HgZnSe2 (P2)

HgZnSe2 was modelled from HgZnS2 (P2; itself made from HgTe by substitution) by replacing S by Se.

How was it computed?
PBEsol: plane-wave DFT (VASP), gave the structure
MACE-MPA-0: machine-learned potential, relaxed for itself
r2SCAN: meta-GGA DFT (VASP), at the PBEsol geometry

Computing times, on virtual CPUs of a shared server
Method | k-points | One run
PBEsol (VASP) | 5×9×4 | 4.7 min on 4 CPUs
r2SCAN (VASP) | 5×9×4 | 6.4 min on 8 CPUs
MACE-MPA-0 | n/a | under 1 s on 1 CPU
One run is the wall time to compute the 12-atom cell from scratch, at fixed geometry with those k-points, plus any analysis of its bands, orbitals and charges, which differs between methods.

Spin-orbit coupling is left out of the properties listed below, though the crystal holds Hg.

Where are the atoms?
The crystal is monoclinic (P2). Its primitive cell in extended XYZ format, in Å:
12
Lattice="0.0114 7.1361 0 0 0 -4.086 -9.3216 -0.0294 0" pbc="T T T"
Se -2.962 1.931 -3.057
Se 0 0 -1.926
Se -6.037 1.711 -0.882
Se -3.273 5.396 -0.882
Se 0.006 3.568 -0.257
Se -6.348 5.175 -3.057
Zn -1.531 1.618 -0.937
Zn -7.779 5.489 -0.937
Zn -4.655 3.553 -0.143
Hg -7.758 2.076 -2.822
Hg -4.661 -0.015 -2.707
Hg -1.552 5.031 -2.822

Zn has 4 Se at 2.42 to 2.62 Å.

What does the calculation predict?
Method | Band gap (eV) | Formation energy (eV/atom) | Volume per atom (Å³) | Bulk modulus (GPa)
PBEsol | 0.05 | −0.315 | 22.65 | n/a
MACE-MPA-0 | n/a | −0.315 | 24.32 | 48
r2SCAN | 0.34 | n/a | n/a | n/a

The hybrid HSE06@PBE in the program GPAW has no result, as it needs a gap in the underlying bands, and they have none.

What is known of its stability?
At 0 K, MACE-MPA-0 finds no imaginary vibration in a supercell of 24 atoms.